Relaxed structures: MgZn5O6

One point defect at a time was put into MgZn5O6: O vacancy (site 4 of 4); Zn vacancy (site 3 of 3). The perfect cell has 24 atoms. Its lattice was held, and the atoms relaxed.

A neutral O vacancy (site 4 of 4) in MgZn5O6 (R3), 24-atom cell, relaxed in PBEsol (Quantum ESPRESSO):
23
Lattice="-2.8047 4.8578 0 2.8047 4.8578 0 0 -3.2385 -10.4049" pbc="T T T"
Zn 0 6.477 -10.351
Zn 0 0 -10.343
O 0 0 -8.353
O 0 6.477 -8.37
Zn 0.842 1.804 -7.833
Zn -1.663 3.227 -7.833
Zn 0.822 4.685 -7.833
O 0.93 1.636 -5.847
O -1.853 3.235 -5.847
O 0.923 4.845 -5.847
Mg 0 0 -5.272
Zn 0 3.239 -5.185
Zn 0 6.477 -5.248
O 0 0 -3.269
O 0 3.239 -3.202
O 0 6.477 -3.222
Zn 0.923 1.605 -2.597
Zn -1.876 3.256 -2.597
Zn 0.953 4.855 -2.597
O 0.933 1.619 -0.598
O -1.869 3.24 -0.598
O 0.936 4.857 -0.598
Mg 0 6.477 -0.041

A neutral Zn vacancy (site 3 of 3) in MgZn5O6 (R3), 24-atom cell, spin-polarized, relaxed in PBEsol (Quantum ESPRESSO):
23
Lattice="-2.8047 4.8578 0 2.8047 4.8578 0 0 -3.2385 -10.4049" pbc="T T T"
Zn 0 0 -10.363
Zn 0 6.477 -10.375
O 0 3.239 -8.586
O 0 0 -8.414
O 0 6.477 -8.413
Zn 0.927 1.667 -7.799
Zn -1.824 3.221 -7.799
Zn 0.897 4.827 -7.799
O 0.736 1.642 -5.908
O -1.751 3.399 -5.908
O 1.015 4.675 -5.908
Mg 0 0 -5.209
Zn 0 3.239 -5.24
O 0 0 -3.231
O 0 3.239 -3.246
O 0 6.477 -2.711
Zn 0.899 1.618 -2.599
Zn -1.853 3.27 -2.599
Zn 0.954 4.827 -2.599
O 0.861 1.621 -0.602
O -1.831 3.301 -0.602
O 0.97 4.793 -0.602
Mg 0 6.477 -0.213
